HfNbGe2O8 (P-4m2)

HfNbGe2O8 was modelled from HfZrTi2O8 (P-4m2; itself made from HfO2 by substitution) by replacing Zr by Nb, then replacing Ti by Ge.

Structure relaxed by PBE in the program VASP. Relaxed separately: the machine-learned potential MACE-MPA-0.

Computing times, on virtual CPUs of a shared server
Method | k-points | One run
PBE (VASP) | 8×8×3 | 3.8 min on 1 CPU
MACE-MPA-0 | n/a | under 1 s on 1 CPU
One run is the wall time to compute the 12-atom cell from scratch, at fixed geometry with those k-points, plus any analysis of its bands, orbitals and charges, which differs between methods.

A machine-learned potential finds that this structure, once disturbed, distorts and gains at least 102 meV per atom. The density of states is a broadened average over interpolated bands, and can be 20% or more from the value at the Fermi level itself.

The crystal is tetragonal (P-4m2). Its primitive cell in extended XYZ format, in Å:
12
Lattice="3.4891 0 0 0 3.4891 0 0 0 10.7764" pbc="T T T"
O 0 1.745 3.568
O 1.745 0 4.419
O 1.745 0 1.781
O 0 1.745 0.826
O 0 1.745 8.996
O 1.745 0 9.951
O 1.745 0 7.208
O 0 1.745 6.357
Ge 1.745 1.745 2.776
Ge 1.745 1.745 8
Nb 0 0 0
Hf 0 0 5.388

Formation energy (eV/atom): PBE gives −2.151, MACE-MPA-0 gives −2.318
Volume per atom (Å³): PBE gives 10.93, MACE-MPA-0 gives 10.73
Density of states within 0.4 eV of E_F (states/eV per atom): PBE gives 0.18

It has no band gap in PBE, and the states at the Fermi level are mainly O p, Nb d and Ge s.

At 0 K, MACE-MPA-0 finds it unstable, with imaginary vibration at the zone centre (down to 93i cm⁻¹).